Hexagonal WTaTiC3 from first principles

This crystal was built from WMoCrC3 (P-6; itself made from WC by substitution) by replacing Cr by Ti, then replacing Mo by Ta.

Method
The geometry is from r2SCAN (our DFT code, 500 eV cutoff) under symmetry constraints. Values from the hybrid HSE06 (our DFT code), PBEsol (our DFT code) and the machine-learned potential PET-OMat-S follow a separate relaxation.

Computing times, on virtual CPUs of a shared AMD EPYC server
Method | k-points | One run
r2SCAN (our DFT code) | 9×9×14 | 55 s on 1 CPU
PBEsol (our DFT code) | 9×9×14 | 36 s on 1 CPU
r2SCAN+SOC (VASP) | 9×9×14 | not given
r2SCAN+rVV10 (VASP) | 9×9×14 | not given
HSE06 (our DFT code) | 7×7×11 | 39 s on 4 CPUs
HISS (our DFT code) | 7×7×11 | 46 s on 4 CPUs
RPA@PBEsol (VASP) | n/a | not given
PET-OMat-S | n/a | under 1 s on 1 CPU
One run is the wall time to compute the 6-atom cell from scratch, at fixed geometry with those k-points, plus any analysis of its bands, orbitals and charges, which differs between methods. The RPA's time for a cell covers about twenty starts of its program, on the primitive cell and several k-meshes, which count as one run.

The formation energy's elemental references include diamond-cubic C. HSE06 tends to make a metal's bands too wide and its moments too large, so a GGA is often nearer to measurement. The density of states is a broadened average over interpolated bands, and can be 20% or more from the value at the Fermi level itself.

Structure
{"space_group": "P-6 (No. 174)", "abc_angstrom": [5.184, 5.184, 2.815], "angles": [90, 90, 120], "sites": [["C", "3k", 0.0109, 0.3476, 0.5], ["Ti", "1a", 0, 0, 0], ["Ta", "1e", 0.6667, 0.3333, 0], ["W", "1c", 0.3333, 0.6667, 0]]}

Properties
Property | r2SCAN | HSE06 | PBEsol | PET-OMat-S
Formation energy (eV/atom) | −0.211 | −0.141 | −0.185 | −0.198
Volume per atom (Å³) | 10.92 | 10.79 | 10.72 | 10.94
Bulk modulus (GPa) | n/a | 306 | 298 | 277
Density of states at E_F (states/eV per atom) | 0.90 | 0.75 | 0.92 | n/a
Shear modulus (GPa) | n/a | 140 | 138 | 139
Debye temperature from elasticity (K) | n/a | 525 | 521 | 523
Highest phonon at Γ (cm⁻¹) | 677 | n/a | 675 | 649

It has no band gap in r2SCAN, and the states at the Fermi level are mainly Ti d, Ta d and W d. It has none in HSE06 or HISS either.

Stability
At 0 K, r2SCAN finds no imaginary vibration at the zone centre, though the hybrid HISS in our DFT code finds it unstable, with imaginary vibration at the zone centre (down to 49i cm⁻¹). The RPA's numerical error is about 5 meV per atom in a crystal with a clear gap and 15 in one without, or at times three times that, so it doesn't resolve smaller differences. In RPA@PBEsol (VASP), at the r2SCAN geometry and so with some strain energy, this crystal's formation energy from the elements is −0.170 eV/atom.